Relaxed structures: TaVMoSi6

Hydrostatic pressure was applied to TaVMoSi6. The atoms and the lattice relaxed at each pressure.

TaVMoSi6 (P2), at 1.5 GPa, relaxed in PBE (VASP):
{"group": "P2", "cell": {"a": 4.658, "b": 6.474, "c": 4.668, "beta": 119.5}, "sites": [["Mo", "1b", 0, 0.6661, 0.5], ["Si", "2e", 0.1555, 0.9977, 0.3177], ["Si", "2e", 0.1641, 0.3296, 0.8408], ["Si", "2e", 0.3257, 0.6726, 0.1569], ["Ta", "1d", 0.5, 0.3329, 0.5], ["V", "1c", 0.5, 0.0012, 0]]}

TaVMoSi6 (P2), at 3 GPa, relaxed in PBE (VASP):
{"group": "P2", "cell": {"a": 4.645, "b": 6.461, "c": 4.655, "beta": 119.51}, "sites": [["Mo", "1b", 0, 0.6661, 0.5], ["Si", "2e", 0.1556, 0.9977, 0.3178], ["Si", "2e", 0.1642, 0.3295, 0.8409], ["Si", "2e", 0.3256, 0.6726, 0.1568], ["Ta", "1d", 0.5, 0.3329, 0.5], ["V", "1c", 0.5, 0.0012, 0]]}

TaVMoSi6 (P2), at 6 GPa, relaxed in PBE (VASP):
{"group": "P2", "cell": {"a": 4.62, "b": 6.436, "c": 4.63, "beta": 119.52}, "sites": [["Mo", "1b", 0, 0.6661, 0.5], ["Si", "2e", 0.1558, 0.9977, 0.318], ["Si", "2e", 0.1643, 0.3294, 0.841], ["Si", "2e", 0.3256, 0.6727, 0.1568], ["Ta", "1d", 0.5, 0.333, 0.5], ["V", "1c", 0.5, 0.0011, 0]]}
